Computed properties of In4Al3P7 (R3m)

This crystal was derived from In4Ga3Sb7 (R3m; itself made from InSb by substitution) by replacing Sb by P, then replacing Ga by Al.

Method
VASP relaxed the cell in PBE, with PBE PAW potentials (Al, P, In_d), a 520 eV cutoff, Gaussian smearing of 0.1 eV. A copy was also relaxed with the machine-learned potential PET-MAD-S 1.6.

Computing times, on virtual CPUs of a shared server
Method | k-points | One run
PBE (VASP) | 9×9×9 | 2.8 min on 12 CPUs
PET-MAD-S 1.6 | n/a | under 1 s on 1 CPU
One run is the wall time to compute the 14-atom cell from scratch, at fixed geometry with those k-points, plus any analysis of its bands, orbitals and charges, which differs between methods.

The formation energy's elemental references include orthorhombic P.

Structure
data_In4Al3P7
_symmetry_space_group_name_H-M 'R3m'
_symmetry_Int_Tables_number 160
_cell_length_a 4.071
_cell_length_b 4.071
_cell_length_c 69.99
_cell_angle_alpha 90
_cell_angle_beta 90
_cell_angle_gamma 120
loop_
_atom_site_label
_atom_site_fract_x
_atom_site_fract_y
_atom_site_fract_z
Al1 0 0 0.9984
Al2 0 0 0.2873
Al3 0 0 0.1429
In1 0 0 0.5733
In2 0 0 0.8566
In3 0 0 0.4289
In4 0 0 0.7121
P1 0 0 0.9642
P2 0 0 0.2534
P3 0 0 0.5367
P4 0 0 0.8197
P5 0 0 0.109
P6 0 0 0.3923
P7 0 0 0.6752

Properties
Property | Method and value
Band gap (eV) | PBE gives 1.19
Formation energy (eV/atom) | PBE gives −0.373, PET-MAD-S 1.6 gives −0.501
Volume per atom (Å³) | PBE gives 23.92, PET-MAD-S 1.6 gives 23.42
Bulk modulus (GPa) | PET-MAD-S 1.6 gives 71

In PBE the gap is direct; the valence edge is mainly P p; the conduction edge is mainly P s and In s.

Experiment
The measured band gap is 2.33 eV at 300 K (Onton et al., 1970; the middle of 3 reports; on samples of about this composition whose sites are disordered), while PBE gives 1.19 eV.

Stability
At 0 K, PET-MAD-S 1.6 finds no imaginary vibration in a supercell of 56 atoms.